Relaxed structures: TiSn3S7Se

In TiSn3S7Se, one Sn atom in 9 (site 3 of 3) was replaced by In, Ta or Bi. All runs used one cell of 36 atoms, in which the atoms and the lattice relaxed.

In substituting for Sn (site 3 of 3) in TiSn3S7Se (P3m1), 1 in 9, relaxed in PBE+D3(BJ) (VASP):
{"group": "P31m", "cell": {"a": 6.282, "c": 22.782}, "sites": [["In", "1a", 0, 0, 0.5578], ["S", "1a", 0, 0, 0.8765], ["S", "2b", "1/3", "2/3", 0.8763], ["S", "3c", 0, 0.333, 0.7453], ["S", "3c", 0, 0.3334, 0.0014], ["S", "3c", 0, 0.3336, 0.2571], ["S", "3c", 0, 0.3389, 0.4901], ["S", "3c", 0, 0.6593, 0.6216], ["S", "3c", 0, 0.6667, 0.1324], ["Se", "1a", 0, 0, 0.3793], ["Se", "2b", "1/3", "2/3", 0.3794], ["Sn", "1a", 0, 0, 0.0667], ["Sn", "2b", "1/3", "2/3", 0.0667], ["Sn", "2b", "1/3", "2/3", 0.5568], ["Sn", "3c", 0, 0.6669, 0.8106], ["Ti", "3c", 0, 0.6671, 0.3118]]}

Ta substituting for Sn (site 3 of 3) in TiSn3S7Se (P3m1), 1 in 9, relaxed in PBE+D3(BJ) (VASP):
{"group": "P31m", "cell": {"a": 6.264, "c": 23.207}, "sites": [["S", "1a", 0, 0, 0.8761], ["S", "2b", "1/3", "2/3", 0.8761], ["S", "3c", 0, 0.3034, 0.4984], ["S", "3c", 0, 0.3333, 0.7471], ["S", "3c", 0, 0.3333, 0.0002], ["S", "3c", 0, 0.3335, 0.2541], ["S", "3c", 0, 0.6667, 0.1291], ["S", "3c", 0, 0.6728, 0.624], ["Se", "1a", 0, 0, 0.3749], ["Se", "2b", "1/3", "2/3", 0.3755], ["Sn", "1a", 0, 0, 0.0647], ["Sn", "2b", "1/3", "2/3", 0.0647], ["Sn", "2b", "1/3", "2/3", 0.5552], ["Sn", "3c", 0, 0.6667, 0.8116], ["Ta", "1a", 0, 0, 0.5727], ["Ti", "3c", 0, 0.6662, 0.3084]]}

Bi substituting for Sn (site 3 of 3) in TiSn3S7Se (P3m1), 1 in 9, relaxed in PBE+D3(BJ) (VASP):
{"group": "P31m", "cell": {"a": 6.295, "c": 23.278}, "sites": [["Bi", "1a", 0, 0, 0.5605], ["S", "1a", 0, 0, 0.8782], ["S", "2b", "1/3", "2/3", 0.878], ["S", "3c", 0, 0.3328, 0.75], ["S", "3c", 0, 0.3334, 0.0012], ["S", "3c", 0, 0.3335, 0.2535], ["S", "3c", 0, 0.3522, 0.4928], ["S", "3c", 0, 0.6447, 0.6257], ["S", "3c", 0, 0.6667, 0.1292], ["Se", "1a", 0, 0, 0.3739], ["Se", "2b", "1/3", "2/3", 0.3737], ["Sn", "1a", 0, 0, 0.0651], ["Sn", "2b", "1/3", "2/3", 0.0652], ["Sn", "2b", "1/3", "2/3", 0.5591], ["Sn", "3c", 0, 0.6668, 0.814], ["Ti", "3c", 0, 0.6677, 0.3071]]}
